Computed properties of PtZnSi4N4 (P42/mcm)

PtZnSi4N4 was modelled from PtZnC4N4 (P42/mcm) by replacing C by Si.

How was it computed?
The DFT code relaxed the cell in HSE06, with the DFT code's soft PAW datasets, plane waves to 420 eV, Gaussian smearing of 0.02 eV. A copy was also relaxed with r2SCAN.

Computing times, on virtual CPUs of a shared AMD EPYC server
Method | k-points | One run
HSE06 | 4×4×2 | 75 s on 4 CPUs
r2SCAN | 4×4×2 | 60 s on 1 CPU
r2SCAN+rVV10 | 4×4×2 | 23 s on 2 CPUs
HISS | 3×3×2 | 80 s on 2 CPUs
One run is the wall time to compute the 20-atom cell from scratch, at fixed geometry with those k-points, plus any analysis of its bands, orbitals and charges, which differs between methods. Semilocal runs correct the energies, forces and stresses of HISS for a coarse k-mesh, and a single run's time leaves them out.

A machine-learned potential finds that this structure, once disturbed, distorts and gains at least 613 meV per atom. Spin-orbit coupling is left out of the properties listed below, though the crystal holds Pt.

What does the calculation predict?
Property | Method and value
Band gap (eV) | HSE06 gives 2.47, r2SCAN gives 1.67
Formation energy (eV/atom) | HSE06 gives 0.723, r2SCAN gives 0.664
Volume per atom (Å³) | HSE06 gives 29.50, r2SCAN gives 29.00
Harmonic-mean electron mass (m_e) | r2SCAN gives 1.436

In HSE06 the gap is indirect. The hybrid HISS in a DFT program disagrees on the harmonic-mean electron mass, giving 2.337 m_e. The machine-learned potential PET-OMAD-S+D3(BJ) has no result, as it relaxes the crystal to another structure.

What is known of its stability?
At 0 K, HSE06 finds a vibration that is very soft or unstable. In HSE06 it is unstable against its elements.

Where are the atoms?
The crystal is tetragonal (P42/mcm). Its primitive cell in extended XYZ format, in Å:
20
Lattice="6.3461 0 0 0 6.3461 0 0 0 14.6514" pbc="T T T"
Si 1.994 1.994 1.583
Si 4.352 4.352 13.068
Si 4.352 1.994 8.909
Si 1.994 4.352 5.743
Si 4.352 4.352 1.583
Si 1.994 1.994 13.068
Si 1.994 4.352 8.909
Si 4.352 1.994 5.743
N 1.124 1.124 2.511
N 5.222 5.222 12.14
N 5.222 1.124 9.837
N 1.124 5.222 4.815
N 5.222 5.222 2.511
N 1.124 1.124 12.14
N 1.124 5.222 9.837
N 5.222 1.124 4.815
Zn 0 0 3.663
Zn 0 0 10.989
Pt 3.173 3.173 0
Pt 3.173 3.173 7.326